Relaxed structures: Sc7InN8

One point defect at a time was put into Sc7InN8: N vacancy (site 4 of 4); F interstitial. The perfect cell has 32 atoms. Its lattice was held, and the atoms relaxed.

Sc7InN8 (Cmmm), relaxed in PBE (Quantum ESPRESSO):
{"group": "Cmmm", "cell": {"a": 6.399, "b": 18.178, "c": 3.21}, "sites": [["In", "2c", 0, 0.5, 0.5], ["N", "4e", 0.25, 0.25, 0], ["N", "4g", 0.2397, 0, 0], ["N", "4j", 0, 0.1256, 0.5], ["N", "4j", 0, 0.371, 0.5], ["Sc", "2d", 0, 0, 0.5], ["Sc", "4j", 0, 0.25, 0.5], ["Sc", "8p", 0.2494, 0.126, 0]]}

A neutral N vacancy (site 4 of 4) in Sc7InN8 (Cmmm), 32-atom cell, relaxed in PBE (Quantum ESPRESSO):
31
Lattice="-6.3992 0 0 0 0 -6.4202 -3.1996 -9.0889 0" pbc="T T T"
N -8.068 -9.067 -6.412
N -4.731 -9.067 -6.412
N -4.794 -4.554 -6.415
N -1.605 -4.554 -6.415
In -6.399 -9.085 -4.815
N -6.399 -6.751 -4.815
Sc -6.399 -4.559 -4.815
Sc -3.2 -4.465 -4.815
N -6.399 -2.264 -4.815
N -3.2 -2.35 -4.815
Sc -6.399 -0.109 -4.815
N -8.068 -9.067 -3.219
N -4.731 -9.067 -3.219
Sc -7.956 -6.794 -3.162
Sc -4.843 -6.794 -3.162
N -4.794 -4.554 -3.216
N -1.605 -4.554 -3.216
Sc -4.803 -2.302 -3.2
Sc -1.596 -2.302 -3.2
Sc -3.2 -9.074 -1.605
N -3.2 -6.807 -1.605
N -6.399 -6.742 -1.605
Sc -3.2 -4.563 -1.605
Sc -6.399 -4.507 -1.605
N -6.399 -2.288 -1.605
N -3.2 -2.331 -1.605
In -3.2 -0.036 -1.605
Sc -7.956 -6.794 -0.048
Sc -4.843 -6.794 -0.048
Sc -4.803 -2.302 -0.01
Sc -1.596 -2.302 -0.01

A neutral F interstitial in Sc7InN8 (Cmmm), 32-atom cell, relaxed in PBE (Quantum ESPRESSO):
33
Lattice="-6.3992 0 0 0 0 -6.4202 -3.1996 -9.0889 0" pbc="T T T"
N -8.064 -9.079 -6.382
Sc -4.799 -6.838 -6.363
Sc -4.812 -2.261 -6.401
Sc -1.598 -2.275 -6.398
N -4.797 -4.521 -6.349
N -3.419 -7.024 -4.781
N -6.208 -6.895 -4.781
F -8.08 -5.693 -4.781
Sc -6.387 -4.506 -4.781
Sc -3.283 -4.464 -4.781
N -6.401 -2.293 -4.781
N -3.211 -2.33 -4.781
In -3.177 -0.028 -4.781
Sc -0.024 -0.021 -4.781
N -8.064 -9.079 -3.18
Sc -4.799 -6.838 -3.199
N -4.797 -4.521 -3.213
Sc -4.812 -2.261 -3.161
Sc -1.598 -2.275 -3.164
Sc -7.998 -6.877 -3.123
N -1.533 -0.037 -3.141
N -1.577 -4.357 -2.993
N -6.441 -6.765 -1.571
N -3.151 -6.82 -1.571
Sc -6.414 -4.507 -1.571
Sc -3.162 -4.504 -1.571
N -3.243 -2.304 -1.571
N -6.352 -2.235 -1.571
In -3.199 -0.016 -1.571
Sc -0.017 -0.021 -1.571
N -1.577 -4.357 -0.149
Sc -7.998 -6.877 -0.018
N -1.533 -0.037 -0.001
